Relaxed structures: La2WS6

Hydrostatic pressure was applied to La2WS6. The atoms and the lattice relaxed at each pressure.

La2WS6 (R-3), at 1.5 GPa, relaxed in PBE (GPAW):
{"group": "R-3", "cell": {"a": 6.792, "c": 14.743}, "sites": [["La", "6c", 0, 0, 0.2646], ["S", "18f", 0.0109, 0.5891, 0.7566], ["W", "3a", 0, 0, 0]]}

La2WS6 (R-3), at 3 GPa, relaxed in PBE (GPAW):
{"group": "R-3", "cell": {"a": 6.735, "c": 14.64}, "sites": [["La", "6c", 0, 0, 0.2641], ["S", "18f", 0.0079, 0.585, 0.757], ["W", "3a", 0, 0, 0]]}

La2WS6 (R-3), at 4.5 GPa, relaxed in PBE (GPAW):
{"group": "R-3", "cell": {"a": 6.683, "c": 14.552}, "sites": [["La", "6c", 0, 0, 0.2635], ["S", "18f", 0.0051, 0.5813, 0.7572], ["W", "3a", 0, 0, 0]]}
